Relaxed structures: MgZr2

The outermost plane of Mg on both faces of a (10-11) film of MgZr2 was replaced by Ca, Cd or In. The film has 15 atoms in its cell. They relaxed, at the in-plane lattice that an earlier step gave it.

A (10-11) film of MgZr2, about 14 Å thick, relaxed in PBEsol:
15
Lattice="7.9361 -0.0055 0 -0.6374 3.1247 0 0 0 25.1489" pbc="T T F"
Zr 2.459 0.516 6.807
Mg 7.322 1.51 7.026
Zr 4.365 2.534 7.815
Zr 1.608 1.968 9.236
Mg 6.615 2.992 9.878
Zr 4.261 0.883 10.383
Zr 1.714 0.365 12.023
Mg 6.665 1.377 12.574
Zr 3.679 2.394 13.126
Zr 1.132 1.876 14.766
Mg 6.077 2.886 15.271
Zr 3.785 0.791 15.913
Zr 1.028 0.224 17.334
Mg 6.008 1.243 18.123
Zr 2.934 2.243 18.342

A (10-11) film of MgZr2, about 14 Å thick, relaxed in r2SCAN:
15
Lattice="7.9361 -0.0055 0 -0.6374 3.1247 0 0 0 25.1489" pbc="T T F"
Zr 2.504 0.527 6.564
Mg 7.359 1.52 6.894
Zr 4.403 2.545 7.703
Zr 1.665 1.982 9.066
Mg 6.647 3 9.807
Zr 4.279 0.889 10.37
Zr 1.72 0.366 11.968
Mg 6.665 1.377 12.574
Zr 3.673 2.393 13.181
Zr 1.114 1.869 14.779
Mg 6.045 2.878 15.342
Zr 3.728 0.777 16.083
Zr 0.99 0.214 17.446
Mg 5.97 1.233 18.255
Zr 2.889 2.232 18.585

A (10-11) film of MgZr2, about 14 Å thick, with Ca for the outermost Mg, relaxed in PBEsol:
15
Lattice="7.9361 -0.0055 0 -0.6374 3.1247 0 0 0 24.5329" pbc="T T F"
Ca 7.336 1.513 6.214
Zr 2.695 0.562 6.369
Zr 4.417 2.544 7.64
Zr 1.58 1.962 8.782
Mg 6.635 2.997 9.569
Zr 4.245 0.882 10.13
Zr 1.723 0.367 11.638
Mg 6.665 1.377 12.266
Zr 3.67 2.392 12.895
Zr 1.149 1.877 14.403
Mg 6.056 2.881 14.964
Zr 3.813 0.797 15.751
Zr 0.976 0.215 16.893
Zr 2.698 2.197 18.164
Ca 5.994 1.241 18.319

A (10-11) film of MgZr2, about 14 Å thick, with Ca for the outermost Mg, relaxed in r2SCAN:
15
Lattice="7.9361 -0.0055 0 -0.6374 3.1247 0 0 0 24.5329" pbc="T T F"
Ca 7.363 1.537 5.972
Zr 2.83 0.587 6.085
Zr 4.473 2.568 7.576
Zr 1.593 1.952 8.525
Mg 6.66 2.986 9.539
Zr 4.227 0.877 10.115
Zr 1.731 0.371 11.589
Mg 6.665 1.377 12.266
Zr 3.662 2.388 12.944
Zr 1.166 1.882 14.418
Mg 6.031 2.892 14.994
Zr 3.8 0.807 16.008
Zr 0.92 0.191 16.957
Zr 2.563 2.172 18.448
Ca 5.966 1.216 18.561

A (10-11) film of MgZr2, about 14 Å thick, with Cd for the outermost Mg, relaxed in PBEsol:
15
Lattice="7.9361 -0.0055 0 -0.6374 3.1247 0 0 0 24.5329" pbc="T T F"
Zr 2.294 0.481 6.576
Cd 7.252 1.493 6.933
Zr 4.326 2.523 7.441
Zr 1.613 1.968 9.018
Mg 6.61 2.989 9.581
Zr 4.276 0.883 10.044
Zr 1.713 0.366 11.752
Mg 6.665 1.377 12.266
Zr 3.68 2.393 12.781
Zr 1.117 1.876 14.488
Mg 6.082 2.889 14.952
Zr 3.78 0.791 15.515
Zr 1.067 0.236 17.092
Cd 6.077 1.26 17.6
Zr 3.099 2.278 17.957

A (10-11) film of MgZr2, about 14 Å thick, with Cd for the outermost Mg, relaxed in r2SCAN:
15
Lattice="7.9361 -0.0055 0 -0.6374 3.1247 0 0 0 24.5329" pbc="T T F"
Zr 2.349 0.493 6.315
Cd 7.3 1.505 6.776
Zr 4.371 2.534 7.328
Zr 1.683 1.984 8.827
Mg 6.647 2.999 9.511
Zr 4.293 0.89 10.05
Zr 1.717 0.366 11.685
Mg 6.665 1.377 12.266
Zr 3.676 2.393 12.848
Zr 1.1 1.869 14.483
Mg 6.044 2.879 15.022
Zr 3.71 0.775 15.706
Zr 1.022 0.225 17.205
Cd 6.029 1.248 17.757
Zr 3.044 2.265 18.218

A (10-11) film of MgZr2, about 14 Å thick, with In for the outermost Mg, relaxed in PBEsol:
15
Lattice="7.9361 -0.0055 0 -0.6374 3.1247 0 0 0 24.5329" pbc="T T F"
Zr 2.327 0.496 6.56
In 7.275 1.51 6.848
Zr 4.36 2.544 7.456
Zr 1.624 1.976 9.013
Mg 6.624 3 9.598
Zr 4.282 0.897 10.058
Zr 1.714 0.363 11.754
Mg 6.665 1.377 12.266
Zr 3.679 2.396 12.779
Zr 1.111 1.862 14.475
Mg 6.068 2.878 14.935
Zr 3.769 0.783 15.52
Zr 1.033 0.215 17.077
In 6.054 1.243 17.685
Zr 3.066 2.262 17.972

A (10-11) film of MgZr2, about 14 Å thick, with In for the outermost Mg, relaxed in r2SCAN:
15
Lattice="7.9361 -0.0055 0 -0.6374 3.1247 0 0 0 24.5329" pbc="T T F"
Zr 2.346 0.498 6.295
In 7.305 1.513 6.647
Zr 4.399 2.549 7.346
Zr 1.699 1.99 8.828
Mg 6.672 3.007 9.499
Zr 4.313 0.899 10.069
Zr 1.726 0.366 11.666
Mg 6.665 1.377 12.266
Zr 3.667 2.393 12.867
Zr 1.08 1.859 14.464
Mg 6.019 2.871 15.034
Zr 3.695 0.769 15.705
Zr 0.994 0.21 17.187
In 6.025 1.241 17.886
Zr 3.047 2.261 18.238
